Relaxed structures: TaNbWMo

Films of TaNbWMo with (110) faces were cut to different thicknesses. Each has the bulk's composition, and bare surfaces. The in-plane lattice was held at the bulk's, and all atoms relaxed.

The (110) surface of TaNbWMo (P4mm), 4.5 Å film, relaxed in r2SCAN:
8
Lattice="6.455 0 0 0 4.5525 0 0 0 15.2614" pbc="T T F"
Nb 3.231 2.276 6.533
W 1.624 0 6.606
Mo 4.851 0 6.583
Ta 0.007 2.276 6.569
Ta 0.007 0 8.693
Nb 3.231 0 8.728
W 1.624 2.276 8.655
Mo 4.851 2.276 8.679

The (110) surface of TaNbWMo (P4mm), 4.5 Å film, relaxed in PBEsol:
8
Lattice="6.4152 0 0 0 4.5225 0 0 0 15.2614" pbc="T T F"
Nb 3.214 2.261 6.543
W 1.614 0 6.618
Mo 4.82 0 6.606
Ta 0.005 2.261 6.564
W 1.614 2.261 8.644
Ta 0.005 0 8.698
Nb 3.214 0 8.719
Mo 4.82 2.261 8.655

The (110) surface of TaNbWMo (P4mm), 6.8 Å film, relaxed in r2SCAN:
12
Lattice="6.455 0 0 0 4.5525 0 0 0 17.5228" pbc="T T F"
Mo 4.852 0 6.518
Ta 0.006 2.276 6.532
Nb 3.233 2.276 6.493
W 1.62 0 6.553
Nb 3.245 0 8.761
Ta 6.454 0 8.761
W 1.626 2.276 8.761
Mo 4.846 2.276 8.761
W 1.62 0 10.97
Mo 4.852 0 11.005
Ta 0.006 2.276 10.991
Nb 3.233 2.276 11.029

The (110) surface of TaNbWMo (P4mm), 6.8 Å film, relaxed in PBEsol:
12
Lattice="6.4152 0 0 0 4.5225 0 0 0 17.5228" pbc="T T F"
Mo 4.82 0 6.544
Ta 0.004 2.261 6.541
Nb 3.216 2.261 6.511
W 1.612 0 6.57
Nb 3.225 0 8.761
Ta 6.414 0 8.761
W 1.616 2.261 8.761
Mo 4.815 2.261 8.761
W 1.612 0 10.952
Mo 4.82 0 10.979
Ta 0.004 2.261 10.982
Nb 3.216 2.261 11.012

The (110) surface of TaNbWMo (P4mm), 9.0 Å film, relaxed in r2SCAN:
16
Lattice="6.455 0 0 0 4.5525 0 0 0 19.7843" pbc="T T F"
Mo 4.852 0 6.52
Ta 0.008 2.276 6.548
Nb 3.229 2.276 6.504
W 1.618 0 6.559
Nb 3.248 0 8.743
W 1.627 2.276 8.744
Mo 4.845 2.276 8.734
Ta 6.453 0 8.752
W 1.627 0 11.04
Mo 4.845 0 11.05
Nb 3.248 2.276 11.042
Ta 6.453 2.276 11.032
Ta 0.008 0 13.236
W 1.618 2.276 13.225
Nb 3.229 0 13.28
Mo 4.852 2.276 13.265

The (110) surface of TaNbWMo (P4mm), 9.0 Å film, relaxed in PBEsol:
16
Lattice="6.4152 0 0 0 4.5225 0 0 0 19.7843" pbc="T T F"
Nb 3.212 2.261 6.532
W 1.61 0 6.585
Mo 4.82 0 6.554
Ta 0.007 2.261 6.566
Mo 4.814 2.261 8.743
Nb 3.228 0 8.752
Ta 6.412 0 8.76
W 1.618 2.261 8.753
W 1.618 0 11.031
Mo 4.814 0 11.042
Nb 3.228 2.261 11.033
Ta 6.412 2.261 11.024
Ta 0.007 0 13.218
W 1.61 2.261 13.2
Mo 4.82 2.261 13.23
Nb 3.212 0 13.252

The (110) surface of TaNbWMo (P4mm), 11.3 Å film, relaxed in r2SCAN:
20
Lattice="6.455 0 0 0 4.5525 0 0 0 22.0457" pbc="T T F"
W 1.617 0 6.549
Mo 4.854 0 6.507
Ta 0.007 2.276 6.542
Nb 3.231 2.276 6.492
Nb 3.245 0 8.736
W 1.627 2.276 8.74
Mo 4.844 2.276 8.723
Ta 6.454 0 8.752
W 1.627 0 11.023
Mo 4.845 0 11.023
Nb 3.247 2.276 11.023
Ta 6.453 2.276 11.023
Nb 3.245 0 13.31
Ta 6.454 0 13.294
W 1.627 2.276 13.306
Mo 4.844 2.276 13.322
W 1.617 0 15.496
Mo 4.854 0 15.539
Ta 0.007 2.276 15.504
Nb 3.231 2.276 15.554

The (110) surface of TaNbWMo (P4mm), 11.3 Å film, relaxed in PBEsol:
20
Lattice="6.4152 0 0 0 4.5225 0 0 0 22.0457" pbc="T T F"
Nb 3.213 2.261 6.529
W 1.61 0 6.583
Mo 4.821 0 6.551
Ta 0.006 2.261 6.566
Mo 4.814 2.261 8.741
Nb 3.225 0 8.754
Ta 6.414 0 8.768
W 1.617 2.261 8.756
W 1.618 0 11.023
Mo 4.814 0 11.023
Nb 3.227 2.261 11.023
Ta 6.412 2.261 11.023
Nb 3.225 0 13.292
Ta 6.414 0 13.278
W 1.617 2.261 13.29
Mo 4.814 2.261 13.305
W 1.61 0 15.463
Mo 4.821 0 15.494
Ta 0.006 2.261 15.48
Nb 3.213 2.261 15.517
